Relaxed structures: HfZrTiN3

In HfZrTiN3, one N atom in 12 (next to 3 Ti and 3 Zr) was replaced by C, F or P. All runs used one cell of 24 atoms, in which the atoms and the lattice relaxed.

HfZrTiN3 (P3m1), relaxed in PBEsol (VASP):
{"group": "P3m1", "cell": {"a": 3.138, "c": 7.632}, "sites": [["Hf", "1a", 0, 0, 0.6583], ["N", "1a", 0, 0, 0.1827], ["N", "1b", "1/3", "2/3", 0.4921], ["N", "1c", "2/3", "1/3", 0.8263], ["Ti", "1c", "2/3", "1/3", 0.3318], ["Zr", "1b", "1/3", "2/3", 0.0087]]}

C substituting for N (next to 3 Ti and 3 Zr) in HfZrTiN3 (P3m1), 1 in 12, relaxed in PBEsol (VASP):
{"group": "P3m1", "cell": {"a": 6.292, "c": 7.645}, "sites": [["C", "1a", 0, 0, 0.8181], ["Hf", "1a", 0, 0, 0.3408], ["Hf", "3d", 0.5001, 0.0001, 0.3423], ["N", "1b", "1/3", "2/3", 0.5056], ["N", "1c", "2/3", "1/3", 0.1762], ["N", "3d", 0.0005, 0.5002, 0.8171], ["N", "3d", 0.1675, 0.335, 0.1745], ["N", "3d", 0.3341, 0.1671, 0.5065], ["Ti", "1c", "2/3", "1/3", 0.6687], ["Ti", "3d", 0.1639, 0.3278, 0.6687], ["Zr", "1b", "1/3", "2/3", 0.9903], ["Zr", "3d", 0.3324, 0.1662, 0.991]]}

F substituting for N (next to 3 Ti and 3 Zr) in HfZrTiN3 (P3m1), 1 in 12, relaxed in PBEsol (VASP):
{"group": "P3m1", "cell": {"a": 6.294, "c": 7.688}, "sites": [["F", "1a", 0, 0, 0.8101], ["Hf", "1a", 0, 0, 0.3451], ["Hf", "3d", 0.5002, 0.0003, 0.3401], ["N", "1b", "1/3", "2/3", 0.4998], ["N", "1c", "2/3", "1/3", 0.1784], ["N", "3d", 0.0016, 0.5008, 0.8178], ["N", "3d", 0.1654, 0.3307, 0.1739], ["N", "3d", 0.3297, 0.1649, 0.5113], ["Ti", "1c", "2/3", "1/3", 0.6713], ["Ti", "3d", 0.1838, 0.3677, 0.6573], ["Zr", "1b", "1/3", "2/3", 0.9919], ["Zr", "3d", 0.3497, 0.1749, 0.0008]]}

P substituting for N (next to 3 Ti and 3 Zr) in HfZrTiN3 (P3m1), 1 in 12, relaxed in PBEsol (VASP):
{"group": "P3m1", "cell": {"a": 6.376, "c": 7.735}, "sites": [["Hf", "1a", 0, 0, 0.3484], ["Hf", "3d", 0.0007, 0.5004, 0.3405], ["N", "1b", "1/3", "2/3", 0.4921], ["N", "1c", "2/3", "1/3", 0.1821], ["N", "3d", 0.0026, 0.5013, 0.8206], ["N", "3d", 0.1648, 0.3297, 0.1767], ["N", "3d", 0.3408, 0.1704, 0.5037], ["P", "1a", 0, 0, 0.7998], ["Ti", "1c", "2/3", "1/3", 0.6667], ["Ti", "3d", 0.1874, 0.3747, 0.6634], ["Zr", "1b", "1/3", "2/3", 0.9958], ["Zr", "3d", 0.3466, 0.1733, 0.0002]]}
